Relaxed structures: CaCO3

Biaxial strain was applied to CaCO3 in the (001) plane. Positive strain is tensile. The atoms and the rest of the lattice relaxed, so that the only stress is the imposed one.

CaCO3 (Pnma), +0.8% biaxial strain in the (001) plane, relaxed in PBE (VASP):
{"group": "Pnma", "cell": {"a": 6.721, "b": 8.59, "c": 4.49}, "sites": [["C", "4c", 0.1356, 0.25, 0.4762], ["Ca", "4a", 0, 0, 0], ["O", "4c", 0.042, 0.25, 0.2251], ["O", "8d", 0.1828, 0.1179, 0.6005]]}

CaCO3 (Pnma), +1.6% biaxial strain in the (001) plane, relaxed in PBE (VASP):
{"group": "Pnma", "cell": {"a": 6.775, "b": 8.658, "c": 4.437}, "sites": [["C", "4c", 0.1362, 0.25, 0.475], ["Ca", "4a", 0, 0, 0], ["O", "4c", 0.0401, 0.25, 0.2237], ["O", "8d", 0.1842, 0.1187, 0.5993]]}

CaCO3 (Pnma), +2.4% biaxial strain in the (001) plane, relaxed in r2SCAN (VASP):
{"group": "Pnma", "cell": {"a": 6.76, "b": 8.721, "c": 4.274}, "sites": [["C", "4c", 0.1341, 0.25, 0.4711], ["Ca", "4a", 0, 0, 0], ["O", "4c", 0.03, 0.25, 0.2203], ["O", "8d", 0.1852, 0.1201, 0.595]]}

CaCO3 (Pnma), +2.4% biaxial strain in the (001) plane, relaxed in PBE (VASP):
{"group": "Pnma", "cell": {"a": 6.828, "b": 8.726, "c": 4.386}, "sites": [["C", "4c", 0.1367, 0.25, 0.4737], ["Ca", "4a", 0, 0, 0], ["O", "4c", 0.0384, 0.25, 0.2224], ["O", "8d", 0.1855, 0.1195, 0.5981]]}

CaCO3 (Pnma), +2.4% biaxial strain in the (001) plane, other dimensions held, relaxed in r2SCAN (VASP):
{"group": "Pnma", "cell": {"a": 6.76, "b": 8.721, "c": 4.442}, "sites": [["C", "4c", 0.136, 0.25, 0.473], ["Ca", "4a", 0, 0, 0], ["O", "4c", 0.0405, 0.25, 0.2227], ["O", "8d", 0.1837, 0.1202, 0.5969]]}

CaCO3 (Pnma), +2.4% biaxial strain in the (001) plane, other dimensions held, relaxed in PBE (VASP):
{"group": "Pnma", "cell": {"a": 6.828, "b": 8.726, "c": 4.543}, "sites": [["C", "4c", 0.1384, 0.25, 0.4752], ["Ca", "4a", 0, 0, 0], ["O", "4c", 0.0476, 0.25, 0.2252], ["O", "8d", 0.1842, 0.1196, 0.5991]]}
